Relaxed structures: CuCl

Biaxial strain was applied to CuCl in the (0001) plane. Positive strain is tensile. The atoms and the rest of the lattice relaxed, so that the only stress is the imposed one.

CuCl (P63mc), -3% biaxial strain in the (0001) plane, relaxed in PBEsol (VASP):
{"group": "P6_3mc", "cell": {"a": 3.608, "c": 6.414}, "sites": [["Cl", "2b", "1/3", "2/3", 0.0135], ["Cu", "2b", "1/3", "2/3", 0.3615]]}

CuCl (P63mc), -1.5% biaxial strain in the (0001) plane, relaxed in PBEsol (VASP):
{"group": "P6_3mc", "cell": {"a": 3.664, "c": 6.299}, "sites": [["Cl", "2b", "1/3", "2/3", 0.0087], ["Cu", "2b", "1/3", "2/3", 0.3663]]}

CuCl (P63mc), +1.5% biaxial strain in the (0001) plane, relaxed in PBEsol (VASP):
{"group": "P6_3mc", "cell": {"a": 3.775, "c": 6.092}, "sites": [["Cl", "2b", "1/3", "2/3", 0.999], ["Cu", "2b", "1/3", "2/3", 0.376]]}

CuCl (P63mc), +3% biaxial strain in the (0001) plane, relaxed in PBEsol (VASP):
{"group": "P6_3mc", "cell": {"a": 3.831, "c": 6.001}, "sites": [["Cl", "2b", "1/3", "2/3", 0.9945], ["Cu", "2b", "1/3", "2/3", 0.3805]]}

CuCl (P63mc), +3% biaxial strain in the (0001) plane, other dimensions held, relaxed in PBEsol (VASP):
{"group": "P6_3mc", "cell": {"a": 3.831, "c": 6.192}, "sites": [["Cl", "2b", "1/3", "2/3", 0.9995], ["Cu", "2b", "1/3", "2/3", 0.3755]]}
